Relaxed structures: WCr2PtC

Biaxial strain was applied to WCr2PtC in the (001) plane. Positive strain is tensile. Indices refer to the conventional cell of the ordered crystal (P4/mmm). The atoms and the rest of the lattice relaxed, so that the only stress is the imposed one.

WCr2PtC (P4/mmm), spin-polarized, unstable to distortion according to a learned potential, relaxed in r2SCAN+rVV10:
{"group": "P4/mmm", "cell": {"a": 3.931, "c": 4.067}, "sites": [["C", "1b", 0, 0, 0.5], ["Cr", "2e", 0, 0.5, 0.5], ["Pt", "1c", 0.5, 0.5, 0], ["W", "1a", 0, 0, 0]]}

WCr2PtC (P4/mmm), spin-polarized, unstable to distortion according to a learned potential, relaxed in HISS:
{"group": "P4/mmm", "cell": {"a": 3.987, "c": 4.064}, "sites": [["C", "1b", 0, 0, 0.5], ["Cr", "2e", 0, 0.5, 0.5], ["Pt", "1c", 0.5, 0.5, 0], ["W", "1a", 0, 0, 0]]}

WCr2PtC (P4/mmm), -0.5% biaxial strain in the (001) plane, spin-polarized, relaxed in r2SCAN:
{"group": "P4/mmm", "cell": {"a": 3.924, "c": 4.082}, "sites": [["C", "1b", 0, 0, 0.5], ["Cr", "2e", 0, 0.5, 0.5], ["Pt", "1c", 0.5, 0.5, 0], ["W", "1a", 0, 0, 0]]}

WCr2PtC (P4/mmm), -0.5% biaxial strain in the (001) plane, spin-polarized, relaxed in PBEsol:
{"group": "P4/mmm", "cell": {"a": 3.839, "c": 4.062}, "sites": [["C", "1b", 0, 0, 0.5], ["Cr", "2e", 0, 0.5, 0.5], ["Pt", "1c", 0.5, 0.5, 0], ["W", "1a", 0, 0, 0]]}

WCr2PtC (P4/mmm), -0.5% biaxial strain in the (001) plane, spin-polarized, relaxed in r2SCAN+rVV10:
{"group": "P4/mmm", "cell": {"a": 3.911, "c": 4.073}, "sites": [["C", "1b", 0, 0, 0.5], ["Cr", "2e", 0, 0.5, 0.5], ["Pt", "1c", 0.5, 0.5, 0], ["W", "1a", 0, 0, 0]]}

WCr2PtC (P4/mmm), -0.5% biaxial strain in the (001) plane, spin-polarized, relaxed in HISS:
{"group": "P4/mmm", "cell": {"a": 3.967, "c": 4.069}, "sites": [["C", "1b", 0, 0, 0.5], ["Cr", "2e", 0, 0.5, 0.5], ["Pt", "1c", 0.5, 0.5, 0], ["W", "1a", 0, 0, 0]]}

WCr2PtC (P4/mmm), -0.5% biaxial strain in the (001) plane, spin-polarized, relaxed in HSE06:
{"group": "P4/mmm", "cell": {"a": 3.957, "c": 4.076}, "sites": [["C", "1b", 0, 0, 0.5], ["Cr", "2e", 0, 0.5, 0.5], ["Pt", "1c", 0.5, 0.5, 0], ["W", "1a", 0, 0, 0]]}

WCr2PtC (P4/mmm), +0.5% biaxial strain in the (001) plane, spin-polarized, relaxed in r2SCAN:
{"group": "P4/mmm", "cell": {"a": 3.963, "c": 4.071}, "sites": [["C", "1b", 0, 0, 0.5], ["Cr", "2e", 0, 0.5, 0.5], ["Pt", "1c", 0.5, 0.5, 0], ["W", "1a", 0, 0, 0]]}

WCr2PtC (P4/mmm), +0.5% biaxial strain in the (001) plane, spin-polarized, relaxed in PBEsol:
{"group": "P4/mmm", "cell": {"a": 3.878, "c": 4.049}, "sites": [["C", "1b", 0, 0, 0.5], ["Cr", "2e", 0, 0.5, 0.5], ["Pt", "1c", 0.5, 0.5, 0], ["W", "1a", 0, 0, 0]]}

WCr2PtC (P4/mmm), +0.5% biaxial strain in the (001) plane, spin-polarized, relaxed in r2SCAN+rVV10:
{"group": "P4/mmm", "cell": {"a": 3.95, "c": 4.062}, "sites": [["C", "1b", 0, 0, 0.5], ["Cr", "2e", 0, 0.5, 0.5], ["Pt", "1c", 0.5, 0.5, 0], ["W", "1a", 0, 0, 0]]}

WCr2PtC (P4/mmm), +0.5% biaxial strain in the (001) plane, spin-polarized, relaxed in HSE06:
{"group": "P4/mmm", "cell": {"a": 3.996, "c": 4.066}, "sites": [["C", "1b", 0, 0, 0.5], ["Cr", "2e", 0, 0.5, 0.5], ["Pt", "1c", 0.5, 0.5, 0], ["W", "1a", 0, 0, 0]]}

WCr2PtC (P4/mmm), +1% biaxial strain in the (001) plane, spin-polarized, relaxed in r2SCAN:
{"group": "P4/mmm", "cell": {"a": 3.983, "c": 4.066}, "sites": [["C", "1b", 0, 0, 0.5], ["Cr", "2e", 0, 0.5, 0.5], ["Pt", "1c", 0.5, 0.5, 0], ["W", "1a", 0, 0, 0]]}

WCr2PtC (P4/mmm), +1% biaxial strain in the (001) plane, spin-polarized, relaxed in PBEsol:
{"group": "P4/mmm", "cell": {"a": 3.897, "c": 4.042}, "sites": [["C", "1b", 0, 0, 0.5], ["Cr", "2e", 0, 0.5, 0.5], ["Pt", "1c", 0.5, 0.5, 0], ["W", "1a", 0, 0, 0]]}

WCr2PtC (P4/mmm), +1% biaxial strain in the (001) plane, spin-polarized, relaxed in r2SCAN+rVV10:
{"group": "P4/mmm", "cell": {"a": 3.97, "c": 4.056}, "sites": [["C", "1b", 0, 0, 0.5], ["Cr", "2e", 0, 0.5, 0.5], ["Pt", "1c", 0.5, 0.5, 0], ["W", "1a", 0, 0, 0]]}

WCr2PtC (P4/mmm), +1% biaxial strain in the (001) plane, spin-polarized, relaxed in HISS (doubtful):
{"group": "P4/mmm", "cell": {"a": 4.027, "c": 4.056}, "sites": [["C", "1b", 0, 0, 0.5], ["Cr", "2e", 0, 0.5, 0.5], ["Pt", "1c", 0.5, 0.5, 0], ["W", "1a", 0, 0, 0]]}

WCr2PtC (P4/mmm), +1% biaxial strain in the (001) plane, spin-polarized, relaxed in HSE06:
{"group": "P4/mmm", "cell": {"a": 4.016, "c": 4.061}, "sites": [["C", "1b", 0, 0, 0.5], ["Cr", "2e", 0, 0.5, 0.5], ["Pt", "1c", 0.5, 0.5, 0], ["W", "1a", 0, 0, 0]]}

WCr2PtC (P4/mmm), +1% biaxial strain in the (001) plane, other dimensions held, spin-polarized, relaxed in r2SCAN:
{"group": "P4/mmm", "cell": {"a": 3.983, "c": 4.077}, "sites": [["C", "1b", 0, 0, 0.5], ["Cr", "2e", 0, 0.5, 0.5], ["Pt", "1c", 0.5, 0.5, 0], ["W", "1a", 0, 0, 0]]}

WCr2PtC (P4/mmm), +1% biaxial strain in the (001) plane, other dimensions held, spin-polarized, relaxed in PBEsol:
{"group": "P4/mmm", "cell": {"a": 3.897, "c": 4.055}, "sites": [["C", "1b", 0, 0, 0.5], ["Cr", "2e", 0, 0.5, 0.5], ["Pt", "1c", 0.5, 0.5, 0], ["W", "1a", 0, 0, 0]]}

WCr2PtC (P4/mmm), +1% biaxial strain in the (001) plane, other dimensions held, spin-polarized, relaxed in r2SCAN+rVV10:
{"group": "P4/mmm", "cell": {"a": 3.97, "c": 4.068}, "sites": [["C", "1b", 0, 0, 0.5], ["Cr", "2e", 0, 0.5, 0.5], ["Pt", "1c", 0.5, 0.5, 0], ["W", "1a", 0, 0, 0]]}

WCr2PtC (P4/mmm), +1% biaxial strain in the (001) plane, other dimensions held, spin-polarized, relaxed in HISS (doubtful):
{"group": "P4/mmm", "cell": {"a": 4.027, "c": 4.064}, "sites": [["C", "1b", 0, 0, 0.5], ["Cr", "2e", 0, 0.5, 0.5], ["Pt", "1c", 0.5, 0.5, 0], ["W", "1a", 0, 0, 0]]}

WCr2PtC (P4/mmm), +1% biaxial strain in the (001) plane, other dimensions held, spin-polarized, relaxed in HSE06:
{"group": "P4/mmm", "cell": {"a": 4.016, "c": 4.071}, "sites": [["C", "1b", 0, 0, 0.5], ["Cr", "2e", 0, 0.5, 0.5], ["Pt", "1c", 0.5, 0.5, 0], ["W", "1a", 0, 0, 0]]}
